Relaxed structures: BaLuTe2F

In BaLuTe2F, every F atom was replaced by H, Cl or Br. Each began in the structure of BaLuTe2F, and the atoms and the lattice relaxed within its symmetry.

BaLuTe2F (P4/mmm), relaxed in HSE06 (VASP):
{"group": "P4/mmm", "cell": {"a": 5.943, "c": 4.352}, "sites": [["Ba", "1a", 0, 0, 0], ["F", "1c", 0.5, 0.5, 0], ["Lu", "1d", 0.5, 0.5, 0.5], ["Te", "2e", 0, 0.5, 0.5]]}

BaLuTe2H (P4/mmm), relaxed in PBEsol (VASP):
{"group": "P4/mmm", "cell": {"a": 5.826, "c": 4.25}, "sites": [["Ba", "1a", 0, 0, 0], ["H", "1c", 0.5, 0.5, 0], ["Lu", "1d", 0.5, 0.5, 0.5], ["Te", "2e", 0, 0.5, 0.5]]}

BaLuTe2H (P4/mmm), relaxed in r2SCAN (VASP):
{"group": "P4/mmm", "cell": {"a": 5.908, "c": 4.309}, "sites": [["Ba", "1a", 0, 0, 0], ["H", "1c", 0.5, 0.5, 0], ["Lu", "1d", 0.5, 0.5, 0.5], ["Te", "2e", 0, 0.5, 0.5]]}

BaLuTe2Cl (P4/mmm), unstable to distortion according to a learned potential, relaxed in PBEsol (VASP):
{"group": "P4/mmm", "cell": {"a": 5.814, "c": 5.017}, "sites": [["Ba", "1a", 0, 0, 0], ["Cl", "1c", 0.5, 0.5, 0], ["Lu", "1d", 0.5, 0.5, 0.5], ["Te", "2e", 0, 0.5, 0.5]]}

BaLuTe2Cl (P4/mmm), unstable to distortion according to a learned potential, relaxed in r2SCAN (VASP):
{"group": "P4/mmm", "cell": {"a": 5.888, "c": 5.084}, "sites": [["Ba", "1a", 0, 0, 0], ["Cl", "1c", 0.5, 0.5, 0], ["Lu", "1d", 0.5, 0.5, 0.5], ["Te", "2e", 0, 0.5, 0.5]]}

BaLuTe2Br (P4/mmm), unstable to distortion according to a learned potential, relaxed in PBEsol (VASP):
{"group": "P4/mmm", "cell": {"a": 5.798, "c": 5.284}, "sites": [["Ba", "1a", 0, 0, 0], ["Br", "1c", 0.5, 0.5, 0], ["Lu", "1d", 0.5, 0.5, 0.5], ["Te", "2e", 0, 0.5, 0.5]]}

BaLuTe2Br (P4/mmm), unstable to distortion according to a learned potential, relaxed in r2SCAN (VASP):
{"group": "P4/mmm", "cell": {"a": 5.873, "c": 5.355}, "sites": [["Ba", "1a", 0, 0, 0], ["Br", "1c", 0.5, 0.5, 0], ["Lu", "1d", 0.5, 0.5, 0.5], ["Te", "2e", 0, 0.5, 0.5]]}

BaLuTe2Br (P4/mmm), unstable to distortion according to a learned potential, relaxed in LDA (GPAW):
{"group": "P4/mmm", "cell": {"a": 5.725, "c": 5.222}, "sites": [["Ba", "1a", 0, 0, 0], ["Br", "1c", 0.5, 0.5, 0], ["Lu", "1d", 0.5, 0.5, 0.5], ["Te", "2e", 0, 0.5, 0.5]]}

BaLuTe2Br (P4/mmm), unstable to distortion according to a learned potential, relaxed in WC (SIESTA):
{"group": "P4/mmm", "cell": {"a": 5.796, "c": 5.297}, "sites": [["Ba", "1a", 0, 0, 0], ["Br", "1c", 0.5, 0.5, 0], ["Lu", "1d", 0.5, 0.5, 0.5], ["Te", "2e", 0, 0.5, 0.5]]}

BaLuTe2H (P4/mmm), held on the lattice of BaLuTe2F, relaxed in HSE06 (VASP):
{"group": "P4/mmm", "cell": {"a": 5.942, "c": 4.351}, "sites": [["Ba", "1a", 0, 0, 0], ["H", "1c", 0.5, 0.5, 0], ["Lu", "1d", 0.5, 0.5, 0.5], ["Te", "2e", 0, 0.5, 0.5]]}

BaLuTe2H (P4/mmm), held on the lattice of BaLuTe2F, relaxed in PBEsol (VASP):
{"group": "P4/mmm", "cell": {"a": 5.869, "c": 4.302}, "sites": [["Ba", "1a", 0, 0, 0], ["H", "1c", 0.5, 0.5, 0], ["Lu", "1d", 0.5, 0.5, 0.5], ["Te", "2e", 0, 0.5, 0.5]]}

BaLuTe2H (P4/mmm), held on the lattice of BaLuTe2F, relaxed in r2SCAN (VASP):
{"group": "P4/mmm", "cell": {"a": 5.94, "c": 4.349}, "sites": [["Ba", "1a", 0, 0, 0], ["H", "1c", 0.5, 0.5, 0], ["Lu", "1d", 0.5, 0.5, 0.5], ["Te", "2e", 0, 0.5, 0.5]]}
